Computed properties of Sc3RhGaAl2SnGe (Ima2)

This crystal was derived from Sc3RhGaAl2Ge2 (Amm2) by replacing 50% of the Ge by Sn in an ordered pattern, then rearranging the Sn and Ge atoms into a pattern of space group Ima2.

How was it computed?
r2SCAN: meta-GGA DFT (our DFT code), gave the structure
HSE06: hybrid DFT (our DFT code), at the r2SCAN geometry

Computing times, on virtual CPUs of a shared AMD EPYC server
Method | k-points | One run
r2SCAN (our DFT code) | 6×5×5 | 2.2 min on 2 CPUs
r2SCAN (VASP) | 6×5×5 | not given
r2SCAN+rVV10 (our DFT code) | 6×5×5 | 1.7 min on 2 CPUs
HSE06 (our DFT code) | 6×5×5 | 2.2 min on 12 CPUs
PBEsol+DMFT (w2dynamics) | 6×6×6 | not given
One run is the wall time to compute the 18-atom cell from scratch, at fixed geometry with those k-points, plus any analysis of its bands, orbitals and charges, which differs between methods. DMFT's k-points and times are for primitive cells, which can have fewer atoms, and one run covers its bands and all the iterations of its loop.

HSE06 tends to make a metal's bands too wide and its moments too large, so a GGA is often nearer to measurement. The density of states is a broadened average over interpolated bands, and can be 20% or more from the value at the Fermi level itself. The k-mesh alone can make changes of about 3% in the density of states, so its trend here is hardly resolved.

What does the calculation predict?
Method | Formation energy (eV/atom) | Volume per atom (Å³) | Density of states within 0.4 eV of E_F (states/eV per atom)
r2SCAN | −0.825 | 18.31 | 0.33
HSE06 | n/a | n/a | 0.26

It has no band gap in r2SCAN, and the states at the Fermi level are mainly Sc d. It has none in HSE06 either. Dynamical mean-field theory (PBEsol+DMFT in w2dynamics; U = 4.5 eV and J = 0.67 eV on Rh d) describes the paramagnet at 600 K. Such results depend on U and J. The paramagnet is a Fermi liquid. It has a mass enhancement of 1.0 and no large unscreened d moment.

What is known of its stability?
At 0 K, the machine-learned potential PET-MAD-S 1.6 finds no imaginary vibration in a supercell of 36 atoms.

Where are the atoms?
The crystal is orthorhombic (Ima2). Its primitive cell in extended XYZ format, in Å:
18
Lattice="0 0.0067 -6.8072 -4.1211 5.8785 -3.3978 4.1211 5.8785 -3.3978" pbc="T T T"
Al -2.061 7.198 -5.404
Al 2.061 7.108 -5.44
Al -2.061 4.514 -5.443
Al 2.061 4.424 -5.406
Sc 0 11.687 -6.839
Sc 0 5.809 -3.442
Sc 0.104 2.319 -4.196
Sc -0.104 8.198 -7.594
Sc -0.104 9.306 -10.997
Sc 0.104 3.428 -7.599
Ga -2.061 5.881 -7.803
Ga 2.061 5.745 -7.803
Sn 2.061 7.8 -9.604
Sn -2.061 3.823 -2.801
Ge -2.061 7.781 -9.627
Ge 2.061 3.842 -2.824
Rh 0 11.69 -9.578
Rh 0 5.811 -6.18